Relaxed structures from a DFT study of interstitial H in GeSi (F-43m)

They can include metastable forms and reference structures, such as a clean host or a free molecule. Learned potentials proposed many of the starting structures, and made any amorphous part.

A periodic cell (Ge64HSi64, atomic moments summing to 0.4 μB), relaxed in r2SCAN:
129
Lattice="-11.0936 0 11.0936 0 11.0936 11.0936 -11.0936 11.0936 0" pbc="T T T"
Ge -2.812 2.807 0.014
Ge -5.538 5.536 0.007
Ge -8.254 8.251 0.006
Ge -0.281 0.275 0.282
Ge -2.817 0.008 2.817
Ge -5.553 2.777 2.778
Ge -0.014 2.808 2.814
Ge -8.321 5.547 2.777
Ge -2.777 5.546 2.778
Ge -11.092 8.32 2.777
Ge -5.547 8.32 2.775
Ge -8.324 11.087 2.775
Si -4.164 4.16 4.165
Si -6.935 6.935 4.162
Si -9.709 9.706 4.164
Si -12.485 12.479 4.176
Ge -5.544 0.004 5.544
Ge -8.322 2.772 5.549
Ge -11.095 5.544 5.549
Ge -0.007 5.537 5.538
Ge -2.775 8.319 5.548
Ge -5.548 11.09 5.549
Ge -8.321 13.862 5.548
Ge -2.778 2.777 5.555
Ge -5.551 5.547 5.551
Ge -13.866 8.319 5.55
Ge -8.323 8.319 5.551
Ge -11.093 11.092 5.555
Si -6.938 4.159 6.938
Si -9.71 6.932 6.936
Si -4.162 6.935 6.936
Si -12.481 9.705 6.937
Si -6.935 9.705 6.936
Si -15.253 12.479 6.937
Si -9.706 12.479 6.937
Si -12.481 15.253 6.938
Ge -8.262 0.003 8.263
Ge -11.091 2.772 8.325
Ge -5.549 2.772 8.323
Ge -13.868 5.545 8.323
Ge -8.323 5.548 8.324
Ge -2.776 5.548 8.323
Ge -16.632 8.314 8.319
Ge -11.093 8.321 8.322
Ge -5.55 8.319 8.324
Ge -0.006 8.251 8.256
Ge -13.867 11.094 8.323
Ge -8.322 11.09 8.322
Ge -2.774 11.088 8.323
Ge -11.096 13.864 8.322
Ge -5.547 13.863 8.322
Ge -8.316 16.626 8.317
Si -9.711 4.161 9.711
Si -12.482 6.934 9.705
Si -6.936 6.932 9.711
Si -15.249 9.701 9.706
Si -9.709 9.706 9.709
Si -4.163 9.707 9.71
Si -18.027 12.474 9.711
Si -12.48 12.478 9.709
Si -6.937 12.479 9.706
Si -9.705 15.246 9.706
Si -15.254 15.251 9.709
Si -12.478 18.024 9.712
Ge -8.324 2.772 11.09
Ge -11.095 5.554 11.094
Ge -13.867 8.317 11.097
Ge -8.322 8.321 11.094
Ge -2.778 8.319 11.093
Ge -16.639 11.087 11.091
Ge -11.096 11.091 11.097
Ge -5.555 11.092 11.093
Ge -13.868 13.864 11.094
Ge -8.321 13.864 11.096
Ge -16.643 16.637 11.096
Ge -11.09 16.637 11.092
Si -12.48 4.168 12.481
Si -15.253 6.932 12.483
Si -9.706 6.935 12.482
Si -18.027 9.705 12.478
Si -12.482 9.703 12.482
Si -6.936 9.705 12.482
Si -20.796 12.544 12.547
Si -15.254 12.475 12.479
Si -9.709 12.478 12.481
Si -4.175 12.478 12.485
Si -18.029 15.25 12.483
Si -12.478 15.251 12.479
Si -6.937 15.252 12.482
Si -15.255 18.022 12.483
Si -9.71 18.025 12.479
Si -12.55 20.792 12.55
Ge -8.323 5.545 13.868
Ge -11.096 8.318 13.868
Ge -5.55 8.319 13.867
Ge -13.867 11.091 13.867
Ge -8.322 11.094 13.867
Ge -16.64 13.863 13.866
Ge -11.094 13.864 13.868
Ge -13.867 16.635 13.867
Si -9.706 9.701 15.249
Si -18.024 18.021 15.249
Si -12.483 6.932 15.253
Si -15.254 9.706 15.254
Si -18.027 12.476 15.254
Si -12.478 12.475 15.255
Si -6.936 12.479 15.253
Si -15.255 15.25 15.256
Si -20.796 15.264 15.269
Si -9.708 15.251 15.254
Si -12.482 18.023 15.255
Si -15.273 20.792 15.274
Ge -8.318 8.314 16.632
Ge -11.091 11.088 16.64
Ge -13.865 13.863 16.641
Ge -16.641 16.638 16.642
Si -12.478 9.705 18.027
Si -15.253 12.477 18.027
Si -9.71 12.475 18.027
Si -18.023 15.243 18.023
Si -12.482 15.25 18.029
Si -20.789 17.989 17.995
Si -15.248 18.021 18.025
Si -17.999 20.786 18
Si -20.557 20.547 20.558
Si -12.546 12.542 20.796
Si -15.268 15.263 20.798
Si -17.993 17.988 20.789
H -21.475 21.445 21.481

A periodic cell (Ge64HSi64, charge +1), relaxed in r2SCAN:
129
Lattice="-11.0936 0 11.0936 0 11.0936 11.0936 -11.0936 11.0936 0" pbc="T T T"
Ge -5.544 5.543 0.002
Ge -5.551 2.775 2.777
Ge -8.317 5.543 2.776
Ge -2.787 5.565 2.79
Ge -5.519 8.299 2.785
Ge -8.236 11.012 2.797
Ge -0.25 3.036 3.028
Si -4.17 4.163 4.164
Si -6.93 6.931 4.16
Si -9.707 9.692 4.159
Si -12.541 12.453 4.226
Ge -5.544 0.003 5.548
Ge -8.319 2.773 5.547
Ge -11.091 5.544 5.546
Ge -13.866 8.32 5.546
Ge -2.805 2.791 5.586
Ge -5.551 5.548 5.555
Ge -0.018 5.594 5.599
Ge -8.313 8.314 5.551
Ge -2.777 8.326 5.557
Ge -11.072 11.092 5.556
Ge -5.543 11.091 5.554
Ge -8.319 13.853 5.56
Si -6.932 4.156 6.936
Si -9.705 6.931 6.933
Si -4.16 6.934 6.938
Si -12.474 9.704 6.929
Si -6.932 9.707 6.936
Si -15.26 12.475 6.949
Si -9.706 12.483 6.953
Si -12.486 15.263 6.958
Ge -13.866 5.547 8.317
Ge -8.315 5.547 8.319
Ge -16.637 8.32 8.32
Ge -11.085 8.32 8.318
Ge -5.547 8.318 8.322
Ge -0.005 8.325 8.331
Ge -13.856 11.091 8.318
Ge -8.315 11.088 8.327
Ge -2.776 11.091 8.322
Ge -16.628 13.871 8.319
Ge -11.095 13.87 8.332
Ge -5.547 13.864 8.321
Ge -13.874 16.648 8.34
Ge -8.317 16.637 8.323
Si -9.711 4.159 9.693
Si -12.478 6.937 9.698
Si -6.933 6.934 9.709
Si -15.239 9.703 9.7
Si -9.709 9.71 9.71
Si -4.161 9.707 9.709
Si -17.996 12.468 9.681
Si -12.48 12.48 9.711
Si -6.934 12.485 9.71
Si -15.256 15.256 9.718
Si -9.703 15.256 9.711
Si -12.479 18.033 9.719
Ge -8.263 2.798 11.045
Ge -11.072 5.564 11.083
Ge -5.547 5.552 11.101
Ge -13.857 8.317 11.094
Ge -8.316 8.324 11.09
Ge -2.777 8.322 11.1
Ge -16.621 11.086 11.088
Ge -11.092 11.094 11.098
Ge -5.55 11.09 11.09
Ge -0.034 11.059 11.065
Ge -13.864 13.867 11.095
Ge -8.319 13.867 11.098
Ge -2.792 13.852 11.084
Ge -11.092 16.639 11.095
Ge -8.315 19.398 11.093
Si -20.575 12.266 12.289
Si -12.526 4.212 12.427
Si -15.249 6.934 12.472
Si -9.705 6.951 12.483
Si -17.976 9.659 12.463
Si -12.479 9.709 12.482
Si -6.935 9.711 12.482
Si -15.245 12.477 12.479
Si -9.705 12.482 12.484
Si -4.175 12.482 12.482
Si -18.015 15.256 12.497
Si -12.476 15.254 12.481
Si -6.933 15.256 12.481
Si -15.253 18.031 12.489
Si -9.703 18.021 12.481
Si -12.483 20.79 12.499
H -21.285 13.145 13.371
Ge -8.319 5.561 13.863
Ge -11.093 8.327 13.872
Ge -5.548 8.324 13.868
Ge -13.862 11.092 13.871
Ge -8.319 11.094 13.869
Ge -2.788 11.093 13.86
Ge -16.624 13.865 13.868
Ge -11.092 13.867 13.868
Ge -13.864 16.638 13.866
Ge -11.091 19.398 13.87
Si -12.481 6.951 15.261
Si -15.249 9.711 15.257
Si -9.704 9.711 15.257
Si -18.012 12.488 15.254
Si -12.476 12.481 15.255
Si -6.934 12.481 15.257
Si -20.773 15.334 15.336
Si -15.247 15.258 15.258
Si -9.705 15.253 15.254
Si -18.023 18.034 15.259
Si -12.483 18.024 15.258
Si -15.256 20.8 15.258
Ge -8.321 8.322 16.644
Ge -11.092 11.092 16.643
Ge -13.864 13.863 16.64
Ge -16.638 16.64 16.64
Si -12.477 9.712 18.032
Si -15.251 12.485 18.029
Si -9.703 12.479 18.024
Si -18.022 15.257 18.027
Si -12.483 15.258 18.022
Si -15.253 18.03 18.026
Si -18.021 20.8 18.024
Si -20.791 18.051 18.055
Ge -8.316 11.09 19.408
Ge -11.093 13.867 19.401
Si -12.482 12.493 20.787
Si -15.256 15.26 20.794
Si -18.019 18.023 20.797
Si -20.788 20.79 20.794

A periodic cell (Ge64HSi64, charge +1), relaxed in r2SCAN:
129
Lattice="-11.0936 0 11.0936 0 11.0936 11.0936 -11.0936 11.0936 0" pbc="T T T"
Ge -2.775 2.776 0.012
Ge -8.317 8.316 0.001
Ge -11.087 11.089 0.005
Ge -2.805 5.508 2.743
Ge -5.549 2.773 2.78
Ge -11.091 8.32 2.778
Ge -5.561 8.305 2.764
Ge -13.862 11.092 2.778
Ge -8.315 11.089 2.777
Ge -11.083 13.851 2.776
Si -4.16 4.148 4.18
Si -6.942 6.933 4.164
Si -9.703 9.707 4.162
Si -12.472 12.474 4.163
Ge -8.319 2.778 5.549
Ge -5.555 5.546 5.544
Ge -13.863 8.319 5.549
Ge -16.633 11.092 5.546
Ge -11.091 5.549 5.551
Ge -8.32 8.32 5.551
Ge -11.087 11.089 5.55
Ge -5.555 11.109 5.563
Ge -8.285 13.839 5.561
Ge -13.859 13.853 5.552
Ge -11.002 16.557 5.57
Ge -3.015 8.578 5.8
Si -6.934 4.161 6.941
Si -9.704 6.935 6.938
Si -12.476 9.707 6.934
Si -6.94 9.709 6.939
Si -15.252 12.478 6.938
Si -9.7 12.475 6.934
Si -12.474 15.24 6.934
Si -4.218 6.909 7.004
Ge -11.092 2.778 8.325
Ge -13.864 5.547 8.323
Ge -8.316 5.552 8.324
Ge -16.634 8.317 8.321
Ge -11.089 8.32 8.321
Ge -19.405 11.095 8.321
Ge -13.86 11.092 8.319
Ge -8.32 11.094 8.331
Ge -16.635 13.868 8.321
Ge -11.082 13.86 8.327
Ge -5.545 13.872 8.332
Ge -13.841 16.64 8.331
Ge -8.313 16.636 8.33
Ge -11.087 19.4 8.335
Ge -5.578 8.338 8.364
Ge -2.786 11.141 8.373
Si -9.697 4.16 9.706
Si -12.474 6.934 9.705
Si -6.939 6.93 9.727
Si -15.252 9.712 9.703
Si -9.702 9.701 9.711
Si -4.161 9.716 9.733
Si -18.022 12.484 9.709
Si -12.474 12.477 9.707
Si -6.929 12.48 9.713
Si -15.244 15.251 9.705
Si -9.702 15.253 9.713
Si -12.474 18.03 9.727
Ge -11.087 5.545 11.088
Ge -13.862 8.321 11.084
Ge -8.308 8.324 11.097
Ge -16.635 11.094 11.092
Ge -11.084 11.093 11.094
Ge -5.549 11.1 11.114
Ge -19.407 13.867 11.095
Ge -13.854 13.867 11.091
Ge -8.315 13.864 11.098
Ge -16.627 16.638 11.093
Ge -11.085 16.635 11.102
Ge -5.546 16.635 11.095
Ge -13.864 19.416 11.106
Si -12.462 4.147 12.473
Si -15.252 6.944 12.467
Si -9.675 6.92 12.46
Si -18.027 9.713 12.474
Si -12.479 9.705 12.47
Si -6.932 9.709 12.493
Si -20.789 12.476 12.477
Si -15.247 12.484 12.471
Si -9.704 12.482 12.484
Si -4.155 12.485 12.494
Si -18.008 15.248 12.475
Si -12.48 15.258 12.485
Si -6.931 15.254 12.484
Si -15.25 18.028 12.485
Si -9.705 18.032 12.484
Si -12.475 20.803 12.486
Ge -11.035 8.344 13.827
Ge -13.841 11.11 13.857
Ge -8.317 11.1 13.875
Ge -16.625 13.864 13.867
Ge -11.087 13.871 13.866
Ge -19.388 16.632 13.865
Ge -13.863 16.643 13.871
Ge -8.321 16.637 13.865
Ge -16.634 19.414 13.87
Si -12.257 6.717 15.068
Si -15.293 9.755 15.201
Si -18.016 12.479 15.244
Si -20.741 15.202 15.241
Si -9.69 9.71 15.274
Si -12.474 12.496 15.259
Si -6.931 12.484 15.265
Si -15.248 15.257 15.256
Si -9.706 15.259 15.257
Si -18.014 18.025 15.254
Si -12.477 18.029 15.257
Si -15.247 20.8 15.256
H -12.972 7.561 16.168
Ge -11.087 11.108 16.639
Ge -13.863 13.874 16.646
Ge -16.634 16.638 16.644
Ge -19.391 19.412 16.645
Si -15.25 12.496 18.035
Si -9.699 12.488 18.035
Si -18.019 15.256 18.032
Si -12.476 15.26 18.032
Si -20.78 18.033 18.029
Si -15.248 18.028 18.028
Si -18.015 20.806 18.033
Si -12.449 9.785 18.109
Si -12.465 12.504 20.83
Si -15.245 15.257 20.806
Si -18.02 18.03 20.804
Si -20.79 20.805 20.801

A periodic cell (Ge27HSi27, charge +1), relaxed in r2SCAN:
55
Lattice="-8.3202 0 8.3202 0 8.3202 8.3202 -8.3202 8.3202 0" pbc="T T T"
Ge -0.039 2.759 2.78
Ge -2.777 5.516 2.765
Ge -5.448 8.289 2.86
Si -4.166 4.133 4.143
Si -9.719 9.661 4.146
Si -6.927 6.926 4.161
Ge -5.539 5.521 5.532
Ge -0.022 5.473 5.495
Ge -8.315 8.303 5.539
Ge -11.111 11.046 5.521
Ge -2.742 8.275 5.56
Ge -5.54 11.082 5.554
Si -6.939 4.16 6.923
Si -9.709 6.927 6.918
Si -4.164 6.915 6.927
Si -12.485 9.662 6.915
Si -6.931 9.693 6.923
Si -9.722 12.432 6.906
Ge -0.24 8.092 8.072
Ge -5.525 2.768 8.274
Ge -8.324 5.538 8.303
Ge -2.807 5.48 8.286
Ge -11.09 8.3 8.312
Ge -5.551 8.298 8.305
Ge -8.324 11.069 8.303
Ge -2.8 11.106 8.318
Ge -5.566 13.865 8.324
H -15.713 8.63 9.178
Si -9.705 4.157 9.686
Si -12.471 6.923 9.699
Si -6.936 6.919 9.691
Si -9.705 9.693 9.694
Si -4.172 9.696 9.685
Si -12.484 12.451 9.701
Si -6.942 12.462 9.688
Si -9.781 15.176 9.701
Si -15.058 9.84 9.89
Ge -5.556 5.519 11.07
Ge -8.323 8.298 11.074
Ge -2.797 8.301 11.068
Ge -11.071 11.085 11.086
Ge -5.555 11.074 11.073
Ge -8.3 13.865 11.069
Si -9.7 6.91 12.458
Si -12.417 9.724 12.528
Si -6.945 9.697 12.454
Si -15.246 12.445 12.458
Si -9.703 12.503 12.461
Si -12.497 15.238 12.456
Ge -5.564 8.304 13.834
Ge -8.308 11.106 13.831
Ge -11.1 13.87 13.848
Si -9.727 9.78 15.22
Si -12.49 12.504 15.244
Si -15.256 15.175 15.161

A periodic cell (Ge27HSi27, charge +1), relaxed in HSE06:
55
Lattice="-8.3202 0 8.3202 0 8.3202 8.3202 -8.3202 8.3202 0" pbc="T T T"
Ge -2.782 2.778 0.019
Ge -5.477 5.477 0.035
Ge -0.247 0.274 0.243
Ge -2.812 0.019 2.816
Ge -5.551 2.772 2.781
Ge -0.016 2.782 2.789
Ge -2.774 5.535 2.778
Ge -8.302 5.555 2.773
Ge -5.536 8.297 2.787
Si -4.161 4.16 4.163
Si -6.933 6.94 4.173
Si -9.709 9.713 4.178
Ge -5.521 0.032 5.522
Ge -8.308 2.797 5.533
Ge -11.08 5.548 5.542
Ge -5.543 5.542 5.544
Ge -0.032 5.485 5.486
Ge -2.789 8.298 5.533
Ge -5.542 11.074 5.543
Ge -8.32 8.318 5.552
Ge -11.1 11.094 5.556
Si -6.934 4.177 6.934
Si -9.702 6.936 6.933
Si -4.171 6.94 6.933
Si -6.93 9.706 6.932
Si -9.704 12.474 6.943
Si -12.471 9.712 6.953
Ge -5.536 2.794 8.309
Ge -8.32 5.548 8.32
Ge -2.773 5.556 8.305
Ge -11.08 8.316 8.319
Ge -5.55 8.318 8.321
Ge -8.315 11.082 8.316
Si -9.703 4.171 9.705
Si -12.46 6.943 9.707
Si -6.932 6.936 9.702
Si -9.704 9.714 9.704
Si -4.175 9.711 9.71
Si -12.466 12.494 9.703
Si -6.939 12.471 9.705
Si -15.197 9.766 9.764
Si -9.775 15.25 9.777
Ge -5.543 5.547 11.081
Ge -8.318 8.316 11.079
Ge -11.085 11.096 11.083
Si -9.705 6.944 12.462
Si -12.47 9.717 12.467
Si -6.951 9.711 12.47
Si -15.229 12.465 12.46
Si -9.704 12.494 12.463
Si -12.488 15.248 12.488
Si -15.049 15.019 15.057
Si -9.761 9.766 15.19
Si -12.454 12.46 15.227
H -16.007 15.737 16.058

A periodic cell (Ge27HSi27, net moment 1 μB), relaxed in HSE06:
55
Lattice="-8.3202 0 8.3202 0 8.3202 8.3202 -8.3202 8.3202 0" pbc="T T T"
Ge -2.785 2.784 0.003
Ge -5.49 5.488 0.019
Ge -0.279 0.248 0.284
Ge -8.315 5.547 2.78
Ge -2.772 5.537 2.774
Ge -11.121 8.318 2.805
Ge -5.544 8.307 2.779
Ge -8.322 11.104 2.792
Si -4.16 4.159 4.163
Si -6.934 6.938 4.17
Si -9.708 9.709 4.16
Ge -5.503 0.016 5.501
Ge -8.315 2.771 5.547
Ge -5.545 5.54 5.548
Ge -0.016 5.492 5.493
Ge -8.324 8.32 5.549
Ge -2.776 8.307 5.545
Ge -5.547 11.082 5.548
Ge -11.089 11.093 5.552
Si -6.935 4.166 6.936
Si -9.705 6.934 6.93
Si -4.167 6.939 6.936
Si -12.474 9.711 6.94
Si -6.931 9.703 6.933
Si -9.703 12.486 6.942
Ge -5.548 2.771 8.316
Ge -8.32 5.547 8.321
Ge -2.778 5.548 8.318
Ge -11.086 8.316 8.319
Ge -5.547 8.319 8.326
Ge -8.316 11.087 8.318
Si -9.702 4.165 9.705
Si -12.473 6.938 9.705
Si -6.93 6.934 9.706
Si -9.707 9.715 9.707
Si -4.157 9.708 9.709
Si -12.483 12.485 9.706
Si -6.939 12.484 9.705
Si -15.234 9.755 9.762
Si -9.775 15.249 9.779
Ge -8.318 8.317 11.086
Ge -11.092 11.095 11.092
Ge -5.547 11.092 11.09
Ge -13.868 13.863 11.095
Si -9.704 6.939 12.473
Si -12.477 9.712 12.478
Si -6.938 9.712 12.473
Si -15.246 12.469 12.468
Si -9.707 12.486 12.483
Si -12.485 15.25 12.483
Ge -11.094 13.864 13.868
Si -15.006 15.019 15.008
Si -9.756 9.754 15.233
Si -12.464 12.466 15.248
H -15.94 15.867 15.956

A periodic cell (Ge27HSi27, charge -1), relaxed in HSE06:
55
Lattice="-8.3202 0 8.3202 0 8.3202 8.3202 -8.3202 8.3202 0" pbc="T T T"
Ge -5.565 8.283 2.745
Ge -2.751 5.541 2.799
Ge -8.303 11.089 2.791
Si -6.954 6.919 4.146
Si -4.149 4.148 4.162
Si -9.718 9.718 4.151
Ge -5.561 5.526 5.533
Ge -8.338 8.306 5.532
Ge -2.773 8.287 5.519
Ge -5.57 11.08 5.512
Ge -11.078 11.09 5.568
Si -6.947 4.143 6.921
Si -9.723 6.919 6.916
Si -4.171 6.924 6.919
Si -12.497 9.683 6.905
Si -6.949 9.706 6.919
Si -9.67 12.523 6.887
H -14.112 8.275 8.073
Ge -5.574 2.725 8.297
Ge -8.336 5.525 8.309
Ge -2.796 5.502 8.293
Ge -11.124 8.284 8.304
Ge -5.565 8.304 8.306
Ge -8.356 11.079 8.299
Ge -2.787 11.101 8.313
Ge -5.53 13.8 8.337
Ge -0.104 8.324 8.353
Si -9.708 4.148 9.721
Si -12.471 6.881 9.718
Si -6.951 6.922 9.7
Si -15.288 9.681 9.694
Si -9.726 9.677 9.685
Si -4.18 9.711 9.69
Si -12.512 12.449 9.676
Si -6.959 12.458 9.687
Si -9.774 15.236 9.697
Ge -5.576 5.5 11.074
Ge -8.35 8.29 11.096
Ge -2.789 8.318 11.078
Ge -11.12 11.059 11.071
Ge -5.557 11.102 11.082
Ge -8.349 13.852 11.07
Si -6.943 9.706 12.44
Si -12.49 15.235 12.413
Si -9.646 6.87 12.543
Si -12.505 9.675 12.464
Si -15.304 12.523 12.521
Si -9.73 12.46 12.459
Ge -5.513 8.324 13.763
Ge -11.119 13.852 13.841
Ge -8.338 11.067 13.852
Ge -16.471 13.993 14.043
Si -9.75 9.706 15.246
Si -12.5 12.456 15.231
Si -14.988 15.549 15.517

A periodic cell (Ge27HSi27, charge +1), relaxed in DD-RSH-CAM:
55
Lattice="-8.3202 0 8.3202 0 8.3202 8.3202 -8.3202 8.3202 0" pbc="T T T"
Ge -2.781 2.777 0.018
Ge -5.476 5.477 0.037
Ge -0.244 0.273 0.24
Ge -2.813 0.017 2.816
Ge -5.55 2.772 2.781
Ge -0.016 2.781 2.788
Ge -2.774 5.534 2.778
Ge -8.3 5.556 2.772
Ge -5.535 8.296 2.788
Si -4.161 4.16 4.163
Si -6.933 6.94 4.174
Si -9.709 9.713 4.178
Ge -5.525 0.034 5.526
Ge -8.307 2.799 5.532
Ge -11.08 5.548 5.541
Ge -5.543 5.541 5.544
Ge -0.035 5.485 5.486
Ge -2.791 8.297 5.532
Ge -5.543 11.074 5.543
Ge -8.32 8.319 5.552
Ge -11.1 11.093 5.556
Si -6.935 4.178 6.935
Si -9.702 6.936 6.932
Si -4.172 6.94 6.934
Si -6.93 9.706 6.931
Si -9.705 12.474 6.944
Si -12.471 9.712 6.954
Ge -5.535 2.796 8.308
Ge -8.32 5.548 8.321
Ge -2.772 5.557 8.304
Ge -11.079 8.316 8.319
Ge -5.55 8.318 8.321
Ge -8.315 11.081 8.316
Si -9.703 4.171 9.705
Si -12.459 6.944 9.708
Si -6.931 6.936 9.702
Si -9.704 9.714 9.704
Si -4.174 9.711 9.71
Si -12.465 12.495 9.702
Si -6.94 12.471 9.705
Si -15.194 9.765 9.761
Si -9.773 15.251 9.775
Ge -5.542 5.547 11.081
Ge -8.318 8.316 11.079
Ge -11.085 11.096 11.083
Si -9.706 6.945 12.461
Si -12.47 9.718 12.467
Si -6.952 9.712 12.47
Si -15.228 12.466 12.461
Si -9.704 12.496 12.461
Si -12.491 15.249 12.491
Si -15.053 15.02 15.062
Si -9.759 9.764 15.186
Si -12.454 12.461 15.226
H -16.007 15.73 16.06

A periodic cell (Ge27HSi27, net moment 1 μB), relaxed in DD-RSH-CAM:
55
Lattice="-8.3202 0 8.3202 0 8.3202 8.3202 -8.3202 8.3202 0" pbc="T T T"
Ge -2.782 2.781 0.003
Ge -5.491 5.488 0.024
Ge -0.276 0.248 0.281
Ge -8.313 5.545 2.782
Ge -2.773 5.535 2.774
Ge -11.119 8.316 2.803
Ge -5.542 8.304 2.781
Ge -8.321 11.101 2.789
Si -4.161 4.158 4.163
Si -6.934 6.939 4.171
Si -9.708 9.709 4.159
Ge -5.506 0.021 5.504
Ge -8.312 2.774 5.545
Ge -5.545 5.54 5.548
Ge -0.021 5.493 5.495
Ge -8.325 8.32 5.549
Ge -2.778 8.305 5.543
Ge -5.547 11.081 5.548
Ge -11.088 11.092 5.551
Si -6.935 4.168 6.936
Si -9.705 6.934 6.93
Si -4.168 6.939 6.936
Si -12.472 9.713 6.941
Si -6.931 9.703 6.933
Si -9.704 12.485 6.943
Ge -5.546 2.773 8.313
Ge -8.321 5.548 8.322
Ge -2.779 5.546 8.316
Ge -11.084 8.316 8.318
Ge -5.547 8.319 8.327
Ge -8.316 11.085 8.318
Si -9.701 4.166 9.705
Si -12.471 6.94 9.707
Si -6.93 6.934 9.706
Si -9.707 9.716 9.707
Si -4.156 9.709 9.709
Si -12.483 12.486 9.707
Si -6.94 12.483 9.706
Si -15.226 9.754 9.759
Si -9.772 15.243 9.777
Ge -8.318 8.317 11.085
Ge -11.092 11.096 11.092
Ge -5.546 11.091 11.089
Ge -13.869 13.864 11.096
Si -9.705 6.94 12.471
Si -12.477 9.714 12.478
Si -6.939 9.714 12.471
Si -15.247 12.47 12.469
Si -9.708 12.487 12.483
Si -12.488 15.252 12.486
Ge -11.095 13.864 13.868
Si -15.012 15.024 15.014
Si -9.753 9.754 15.224
Si -12.465 12.466 15.248
H -15.943 15.863 15.96

A periodic cell (Ge27HSi27, charge -1), relaxed in DD-RSH-CAM:
55
Lattice="-8.3202 0 8.3202 0 8.3202 8.3202 -8.3202 8.3202 0" pbc="T T T"
Ge -5.566 8.281 2.744
Ge -2.747 5.542 2.802
Ge -8.302 11.09 2.793
Si -6.954 6.919 4.146
Si -4.147 4.147 4.163
Si -9.719 9.719 4.151
Ge -5.56 5.525 5.532
Ge -8.338 8.307 5.532
Ge -2.773 8.286 5.517
Ge -5.571 11.079 5.509
Ge -11.076 11.09 5.57
Si -6.947 4.143 6.922
Si -9.723 6.919 6.916
Si -4.171 6.924 6.919
Si -12.497 9.683 6.904
Si -6.949 9.707 6.918
Si -9.667 12.527 6.886
H -14.115 8.288 8.07
Ge -5.576 2.722 8.296
Ge -8.337 5.524 8.309
Ge -2.797 5.499 8.292
Ge -11.125 8.282 8.304
Ge -5.566 8.304 8.306
Ge -8.358 11.079 8.298
Ge -5.531 13.798 8.336
Ge -0.106 8.323 8.354
Si -9.707 4.148 9.723
Si -12.47 6.878 9.719
Si -6.952 6.923 9.7
Si -15.288 9.681 9.694
Si -9.727 9.675 9.684
Si -4.18 9.712 9.689
Si -12.514 12.447 9.675
Si -6.961 12.457 9.687
Si -9.777 15.233 9.698
Ge -5.578 5.497 11.073
Ge -8.351 8.288 11.097
Ge -2.79 8.319 11.077
Ge -11.12 11.059 11.07
Ge -5.557 11.103 11.082
Ge -8.349 13.852 11.07
Si -6.944 9.707 12.44
Si -12.49 15.233 12.411
Si -9.64 6.867 12.549
Si -12.505 9.673 12.462
Si -15.306 12.527 12.524
Si -9.731 12.46 12.459
Ge -5.511 8.324 13.761
Ge -11.119 13.852 13.841
Ge -8.338 11.068 13.853
Ge -16.461 13.998 14.052
Si -9.751 9.706 15.245
Si -12.501 12.455 15.228
Si -14.986 15.552 15.519
Ge -11.107 11.102 16.633
